Relaxed structures: Y4SeTe5

Biaxial strain was applied to Y4SeTe5 in the (010) plane. Positive strain is tensile. Indices refer to the conventional cell of the ordered crystal (C2/m). The atoms and the rest of the lattice relaxed, so that the only stress is the imposed one.

Y4SeTe5 (C2/m), relaxed in r2SCAN:
{"group": "C2/m", "cell": {"a": 18.825, "b": 4.306, "c": 8.68, "beta": 104.01}, "sites": [["Se", "2c", 0, 0, 0.5], ["Te", "2a", 0, 0, 0], ["Te", "4i", 0.1633, 0.5, 0.3388], ["Te", "4i", 0.1641, 0.5, 0.8358], ["Y", "4i", 0.0028, 0.5, 0.7514], ["Y", "4i", 0.1699, 0, 0.5983]]}

Y4SeTe5 (C2/m), relaxed in HSE06:
{"group": "C2/m", "cell": {"a": 18.784, "b": 4.292, "c": 8.676, "beta": 103.87}, "sites": [["Se", "2c", 0, 0, 0.5], ["Te", "2a", 0, 0, 0], ["Te", "4i", 0.1633, 0.5, 0.3388], ["Te", "4i", 0.1636, 0.5, 0.8349], ["Y", "4i", 0.0026, 0.5, 0.7514], ["Y", "4i", 0.1697, 0, 0.5978]]}

Y4SeTe5 (C2/m), -2.4% biaxial strain in the (010) plane, relaxed in r2SCAN:
{"group": "C2/m", "cell": {"a": 18.372, "b": 4.362, "c": 8.472, "beta": 104.0}, "sites": [["Se", "2c", 0, 0, 0.5], ["Te", "2a", 0, 0, 0], ["Te", "4i", 0.163, 0.5, 0.3348], ["Te", "4i", 0.1689, 0.5, 0.8399], ["Y", "4i", 0.0046, 0.5, 0.7535], ["Y", "4i", 0.169, 0, 0.5967]]}

Y4SeTe5 (C2/m), -2.4% biaxial strain in the (010) plane, relaxed in PBEsol:
{"group": "C2/m", "cell": {"a": 18.032, "b": 4.275, "c": 8.297, "beta": 103.83}, "sites": [["Se", "2c", 0, 0, 0.5], ["Te", "2a", 0, 0, 0], ["Te", "4i", 0.1631, 0.5, 0.325], ["Te", "4i", 0.1722, 0.5, 0.8436], ["Y", "4i", 0.0058, 0.5, 0.7517], ["Y", "4i", 0.1677, 0, 0.5911]]}

Y4SeTe5 (C2/m), -2.4% biaxial strain in the (010) plane, relaxed in HSE06:
{"group": "C2/m", "cell": {"a": 18.332, "b": 4.347, "c": 8.468, "beta": 103.87}, "sites": [["Se", "2c", 0, 0, 0.5], ["Te", "2a", 0, 0, 0], ["Te", "4i", 0.1628, 0.5, 0.3344], ["Te", "4i", 0.1685, 0.5, 0.8392], ["Y", "4i", 0.0046, 0.5, 0.7535], ["Y", "4i", 0.169, 0, 0.5962]]}

Y4SeTe5 (C2/m), -1.2% biaxial strain in the (010) plane, relaxed in r2SCAN:
{"group": "C2/m", "cell": {"a": 18.598, "b": 4.333, "c": 8.576, "beta": 104.0}, "sites": [["Se", "2c", 0, 0, 0.5], ["Te", "2a", 0, 0, 0], ["Te", "4i", 0.1632, 0.5, 0.3368], ["Te", "4i", 0.1664, 0.5, 0.838], ["Y", "4i", 0.0037, 0.5, 0.7524], ["Y", "4i", 0.1694, 0, 0.5976]]}

Y4SeTe5 (C2/m), -1.2% biaxial strain in the (010) plane, relaxed in PBEsol:
{"group": "C2/m", "cell": {"a": 18.254, "b": 4.242, "c": 8.399, "beta": 103.83}, "sites": [["Se", "2c", 0, 0, 0.5], ["Te", "2a", 0, 0, 0], ["Te", "4i", 0.1635, 0.5, 0.3272], ["Te", "4i", 0.1695, 0.5, 0.8421], ["Y", "4i", 0.0045, 0.5, 0.7507], ["Y", "4i", 0.168, 0, 0.5923]]}

Y4SeTe5 (C2/m), -1.2% biaxial strain in the (010) plane, relaxed in HSE06:
{"group": "C2/m", "cell": {"a": 18.557, "b": 4.318, "c": 8.572, "beta": 103.87}, "sites": [["Se", "2c", 0, 0, 0.5], ["Te", "2a", 0, 0, 0], ["Te", "4i", 0.1631, 0.5, 0.3365], ["Te", "4i", 0.166, 0.5, 0.8372], ["Y", "4i", 0.0036, 0.5, 0.7525], ["Y", "4i", 0.1694, 0, 0.5971]]}

Y4SeTe5 (C2/m), +1.2% biaxial strain in the (010) plane, relaxed in r2SCAN:
{"group": "C2/m", "cell": {"a": 19.05, "b": 4.281, "c": 8.784, "beta": 104.0}, "sites": [["Se", "2c", 0, 0, 0.5], ["Te", "2a", 0, 0, 0], ["Te", "4i", 0.1619, 0.5, 0.8331], ["Te", "4i", 0.1634, 0.5, 0.3407], ["Y", "4i", 0.002, 0.5, 0.7505], ["Y", "4i", 0.1704, 0, 0.5988]]}

Y4SeTe5 (C2/m), +1.2% biaxial strain in the (010) plane, relaxed in PBEsol:
{"group": "C2/m", "cell": {"a": 18.698, "b": 4.182, "c": 8.603, "beta": 103.83}, "sites": [["Se", "2c", 0, 0, 0.5], ["Te", "2a", 0, 0, 0], ["Te", "4i", 0.1639, 0.5, 0.3314], ["Te", "4i", 0.1644, 0.5, 0.8378], ["Y", "4i", 0.0025, 0.5, 0.7488], ["Y", "4i", 0.1687, 0, 0.5939]]}

Y4SeTe5 (C2/m), +1.2% biaxial strain in the (010) plane, relaxed in HSE06:
{"group": "C2/m", "cell": {"a": 19.008, "b": 4.268, "c": 8.78, "beta": 103.87}, "sites": [["Se", "2c", 0, 0, 0.5], ["Te", "2a", 0, 0, 0], ["Te", "4i", 0.1613, 0.5, 0.8322], ["Te", "4i", 0.1634, 0.5, 0.341], ["Y", "4i", 0.0018, 0.5, 0.7505], ["Y", "4i", 0.1701, 0, 0.5983]]}

Y4SeTe5 (C2/m), +2.4% biaxial strain in the (010) plane, relaxed in r2SCAN:
{"group": "C2/m", "cell": {"a": 19.276, "b": 4.259, "c": 8.888, "beta": 104.0}, "sites": [["Se", "2c", 0, 0, 0.5], ["Te", "2a", 0, 0, 0], ["Te", "4i", 0.1598, 0.5, 0.8302], ["Te", "4i", 0.1635, 0.5, 0.3427], ["Y", "4i", 0.0014, 0.5, 0.7496], ["Y", "4i", 0.1709, 0, 0.5991]]}

Y4SeTe5 (C2/m), +2.4% biaxial strain in the (010) plane, relaxed in PBEsol:
{"group": "C2/m", "cell": {"a": 18.919, "b": 4.156, "c": 8.705, "beta": 103.83}, "sites": [["Se", "2c", 0, 0, 0.5], ["Te", "2a", 0, 0, 0], ["Te", "4i", 0.162, 0.5, 0.8351], ["Te", "4i", 0.1641, 0.5, 0.3336], ["Y", "4i", 0.0016, 0.5, 0.748], ["Y", "4i", 0.1691, 0, 0.5944]]}

Y4SeTe5 (C2/m), +2.4% biaxial strain in the (010) plane, relaxed in HSE06:
{"group": "C2/m", "cell": {"a": 19.233, "b": 4.246, "c": 8.884, "beta": 103.87}, "sites": [["Se", "2c", 0, 0, 0.5], ["Te", "2a", 0, 0, 0], ["Te", "4i", 0.1591, 0.5, 0.8293], ["Te", "4i", 0.1635, 0.5, 0.3433], ["Y", "4i", 0.001, 0.5, 0.7495], ["Y", "4i", 0.1705, 0, 0.5988]]}

Y4SeTe5 (C2/m), +2.4% biaxial strain in the (010) plane, other dimensions held, relaxed in r2SCAN:
{"group": "C2/m", "cell": {"a": 19.276, "b": 4.306, "c": 8.888, "beta": 104.0}, "sites": [["Se", "2c", 0, 0, 0.5], ["Te", "2a", 0, 0, 0], ["Te", "4i", 0.1596, 0.5, 0.8283], ["Te", "4i", 0.1636, 0.5, 0.3438], ["Y", "4i", 0.0012, 0.5, 0.7501], ["Y", "4i", 0.1705, 0, 0.5987]]}

Y4SeTe5 (C2/m), +2.4% biaxial strain in the (010) plane, other dimensions held, relaxed in PBEsol:
{"group": "C2/m", "cell": {"a": 18.919, "b": 4.211, "c": 8.705, "beta": 103.83}, "sites": [["Se", "2c", 0, 0, 0.5], ["Te", "2a", 0, 0, 0], ["Te", "4i", 0.1617, 0.5, 0.8329], ["Te", "4i", 0.1642, 0.5, 0.3354], ["Y", "4i", 0.0014, 0.5, 0.7485], ["Y", "4i", 0.1688, 0, 0.5945]]}

Y4SeTe5 (C2/m), +2.4% biaxial strain in the (010) plane, other dimensions held, relaxed in HSE06:
{"group": "C2/m", "cell": {"a": 19.233, "b": 4.292, "c": 8.884, "beta": 103.87}, "sites": [["Se", "2c", 0, 0, 0.5], ["Te", "2a", 0, 0, 0], ["Te", "4i", 0.1589, 0.5, 0.8275], ["Te", "4i", 0.1637, 0.5, 0.3444], ["Y", "4i", 0.0008, 0.5, 0.75], ["Y", "4i", 0.1701, 0, 0.5984]]}
